Relaxed structures: Pd2LiBi

Films of Pd2LiBi with (110) faces were cut to different thicknesses. Each has the bulk's composition, and bare surfaces. The in-plane lattice was held at the bulk's, and all atoms relaxed.

The (110) surface of Pd2LiBi (P4/mmm), 4.8 Å film, relaxed in PBEsol (VASP):
8
Lattice="5.8953 0 0 0 4.8149 0 0 0 15.4127" pbc="T T F"
Bi 0 2.407 6.123
Li 2.948 2.407 6.323
Pd 1.462 0 6.967
Pd 4.433 0 6.967
Pd 1.462 2.407 8.445
Pd 4.433 2.407 8.445
Li 2.948 0 9.09
Bi 0 0 9.29

The (110) surface of Pd2LiBi (P4/mmm), 7.2 Å film, relaxed in PBEsol (VASP):
12
Lattice="5.8953 0 0 0 4.8149 0 0 0 17.8253" pbc="T T F"
Bi 0 2.407 6.325
Li 2.948 2.407 6.559
Pd 1.554 0 6.717
Pd 4.341 0 6.717
Bi 0 0 8.913
Li 2.948 0 8.913
Pd 1.498 2.407 8.913
Pd 4.397 2.407 8.913
Pd 1.554 0 11.108
Pd 4.341 0 11.108
Li 2.948 2.407 11.266
Bi 0 2.407 11.501

The (110) surface of Pd2LiBi (P4/mmm), 9.7 Å film, relaxed in PBEsol (VASP):
16
Lattice="5.8953 0 0 0 4.8149 0 0 0 20.238" pbc="T T F"
Bi 0 2.407 6.112
Li 2.948 2.407 6.277
Pd 1.514 0 6.826
Pd 4.381 0 6.826
Pd 1.505 2.407 8.476
Pd 4.391 2.407 8.476
Bi 0 0 9.07
Li 2.948 0 9.106
Li 2.948 2.407 11.132
Bi 0 2.407 11.168
Pd 1.505 0 11.762
Pd 4.391 0 11.762
Pd 1.514 2.407 13.412
Pd 4.381 2.407 13.412
Li 2.948 0 13.961
Bi 0 0 14.126
